Cs2Tl2I3Cl3 (R3m)

Cs2Tl2I3Cl3 was derived from K2Tl2I3Cl3 (R3m; itself made from CsTlCl3 by substitution) by replacing K by Cs.

We optimised the atoms and lattice with plane-wave PBEsol in VASP, keeping the symmetry. We then ran the hybrid HSE06@PBE (GPAW) on the result. For comparison we relaxed it with the machine-learned potential PET-OMAD-S.

Computing times, on virtual CPUs of a shared server
Method | k-points | One run
PBEsol (VASP) | 4×4×4 | not given
revTPSS (VASP) | 4×4×4 | not given
HSE06@PBE (GPAW) | 2×2×2 | 69 s on 4 CPUs
PET-OMAD-S | n/a | under 1 s on 1 CPU
One run is the wall time to compute the 10-atom cell from scratch, at fixed geometry with those k-points, plus any analysis of its bands, orbitals and charges, which differs between methods.

A machine-learned potential finds that this structure, once disturbed, distorts and gains at least 6 meV per atom. Spin-orbit coupling is left out of the properties listed below, though the crystal holds I and Tl. The formation energy's elemental references include the I2 molecule.

The crystal is trigonal (R3m). Its primitive cell in fractional coordinates:
a, b, c = 8.247, 8.247, 8.247 Å; α, β, γ = 60.47°, 60.47°, 60.47°
Cl 0.2332 0.7928 0.2332
Cl 0.7928 0.2332 0.2332
Cl 0.2332 0.2332 0.7928
Cs 0.2276 0.2276 0.2276
Cs 0.7544 0.7544 0.7544
I 0.756 0.756 0.2637
I 0.756 0.2637 0.756
I 0.2637 0.756 0.756
Tl 0.4769 0.4769 0.4769
Tl 0.0063 0.0063 0.0063

Band gap (eV): PBEsol gives 0.53, HSE06@PBE gives 1.07
Formation energy (eV/atom): PBEsol gives −1.182, PET-OMAD-S gives −1.157
Volume per atom (Å³): PBEsol gives 40.09, PET-OMAD-S gives 40.02
Harmonic-mean electron mass (m_e): PBEsol gives 0.236

In PBEsol the gap is indirect; the valence edge is mainly Cl p, I p and Tl s; the conduction edge is mainly Tl s and I p. Local-orbital RPBE in the program SIESTA disagrees on the volume per atom, giving 48.53 Å³.

At 0 K, PET-OMAD-S finds it unstable, with imaginary vibration at the zone centre (down to 29i cm⁻¹).